Relaxed structures: LuF3

In LuF3, a fraction x of the Lu atoms was replaced by Sc. Every composition used one cell of 12 atoms with 3 of these sites, and the atoms and the lattice relaxed.

LuF3 (P-3m1), relaxed in rev-vdW-DF2 (CP2K):
{"group": "P-3m1", "cell": {"a": 3.881, "c": 4.278}, "sites": [["F", "1b", 0, 0, 0.5], ["F", "2d", "1/3", "2/3", 0.1122], ["Lu", "1a", 0, 0, 0]]}

Lu2ScF9 (R-3), relaxed in PBEsol (our DFT code):
{"group": "R-3", "cell": {"a": 6.597, "c": 12.542}, "sites": [["F", "3b", 0, 0, 0.5], ["F", "6c", 0, 0, 0.159], ["F", "18f", 0.002, 0.6722, 0.9633], ["Lu", "6c", 0, 0, 0.3311], ["Sc", "3a", 0, 0, 0]]}

Lu2ScF9 (R-3), relaxed in rev-vdW-DF2 (CP2K):
{"group": "R-3", "cell": {"a": 6.628, "c": 12.593}, "sites": [["F", "3b", 0, 0, 0.5], ["F", "6c", 0, 0, 0.159], ["F", "18f", 0.0004, 0.6711, 0.9612], ["Lu", "6c", 0, 0, 0.3313], ["Sc", "3a", 0, 0, 0]]}

LuSc2F9 (R-3), unstable to distortion according to a learned potential, relaxed in PBEsol (our DFT code):
{"group": "R-3", "cell": {"a": 6.518, "c": 12.307}, "sites": [["F", "3a", 0, 0, 0], ["F", "6c", 0, 0, 0.3247], ["F", "18f", 0.0046, 0.6835, 0.1296], ["Lu", "3b", 0, 0, 0.5], ["Sc", "6c", 0, 0, 0.1632]]}

ScF3 (P-3m1), relaxed in r2SCAN (our DFT code):
{"group": "P-3m1", "cell": {"a": 3.699, "c": 4.035}, "sites": [["F", "1b", 0, 0, 0.5], ["F", "2d", "1/3", "2/3", 0.8861], ["Sc", "1a", 0, 0, 0]]}

ScF3 (P-3m1), relaxed in PBEsol (our DFT code):
{"group": "P-3m1", "cell": {"a": 3.692, "c": 4.024}, "sites": [["F", "1b", 0, 0, 0.5], ["F", "2d", "1/3", "2/3", 0.8873], ["Sc", "1a", 0, 0, 0]]}

ScF3 (P-3m1), relaxed in rev-vdW-DF2 (CP2K):
{"group": "P-3m1", "cell": {"a": 3.713, "c": 4.044}, "sites": [["F", "1b", 0, 0, 0.5], ["F", "2d", "1/3", "2/3", 0.1198], ["Sc", "1a", 0, 0, 0]]}
